Relaxed structures: NbOBr2I

In NbOBr2I, a fraction x of the Nb atoms was replaced by Ta. Every composition used one cell of 10 atoms with 2 of these sites, and the atoms and the lattice relaxed.

NbOBr2I (C2/m), relaxed in rVV10:
{"group": "C2/m", "cell": {"a": 13.898, "b": 3.873, "c": 11.977, "beta": 119.93}, "sites": [["Br", "4i", 0.1092, 0, 0.4007], ["Br", "4i", 0.16, 0.5, 0.696], ["I", "4i", 0.1098, 0, 0.9506], ["Nb", "4i", 0.1356, 0, 0.2111], ["O", "4i", 0.1268, 0.5, 0.1965]]}

NbOBr2I (C2/m), relaxed in HSE06+D3(BJ):
{"group": "C2/m", "cell": {"a": 13.704, "b": 3.802, "c": 11.83, "beta": 120.14}, "sites": [["Br", "4i", 0.1081, 0, 0.3972], ["Br", "4i", 0.1627, 0.5, 0.6989], ["I", "4i", 0.1093, 0, 0.9518], ["Nb", "4i", 0.1342, 0, 0.2092], ["O", "4i", 0.1245, 0.5, 0.1933]]}

TaNbO2Br4I2 (Cm), relaxed in rVV10:
{"group": "Cm", "cell": {"a": 13.9, "b": 3.875, "c": 11.99, "beta": 119.98}, "sites": [["Br", "2a", 0.1084, 0, 0.3994], ["Br", "2a", 0.1609, 0.5, 0.6947], ["Br", "2a", 0.3399, 0, 0.304], ["Br", "2a", 0.389, 0.5, 0.5995], ["I", "2a", 0.1097, 0, 0.9503], ["I", "2a", 0.3899, 0.5, 0.0492], ["Nb", "2a", 0.1355, 0, 0.2105], ["O", "2a", 0.1269, 0.5, 0.1961], ["O", "2a", 0.3745, 0, 0.8058], ["Ta", "2a", 0.3653, 0.5, 0.7905]]}

TaNbO2Br4I2 (Cm), relaxed in HSE06+D3(BJ):
{"group": "Cm", "cell": {"a": 13.704, "b": 3.808, "c": 11.841, "beta": 120.08}, "sites": [["Br", "2a", 0.107, 0, 0.3957], ["Br", "2a", 0.1633, 0.5, 0.6973], ["Br", "2a", 0.337, 0, 0.3009], ["Br", "2a", 0.3901, 0.5, 0.6024], ["I", "2a", 0.1097, 0, 0.9517], ["I", "2a", 0.3904, 0.5, 0.0485], ["Nb", "2a", 0.134, 0, 0.2087], ["O", "2a", 0.1246, 0.5, 0.193], ["O", "2a", 0.377, 0, 0.8092], ["Ta", "2a", 0.3669, 0.5, 0.7925]]}

TaOBr2I (C2/m), relaxed in rVV10:
{"group": "C2/m", "cell": {"a": 13.901, "b": 3.877, "c": 12.002, "beta": 120.0}, "sites": [["Br", "4i", 0.1101, 0, 0.3991], ["Br", "4i", 0.1612, 0.5, 0.695], ["I", "4i", 0.1101, 0, 0.9505], ["O", "4i", 0.1255, 0.5, 0.1938], ["Ta", "4i", 0.1345, 0, 0.2089]]}

TaOBr2I (C2/m), relaxed in HSE06+D3(BJ):
{"group": "C2/m", "cell": {"a": 13.702, "b": 3.815, "c": 11.851, "beta": 119.96}, "sites": [["Br", "4i", 0.1086, 0, 0.3962], ["Br", "4i", 0.164, 0.5, 0.6977], ["I", "4i", 0.1101, 0, 0.9514], ["O", "4i", 0.1228, 0.5, 0.1905], ["Ta", "4i", 0.1327, 0, 0.207]]}
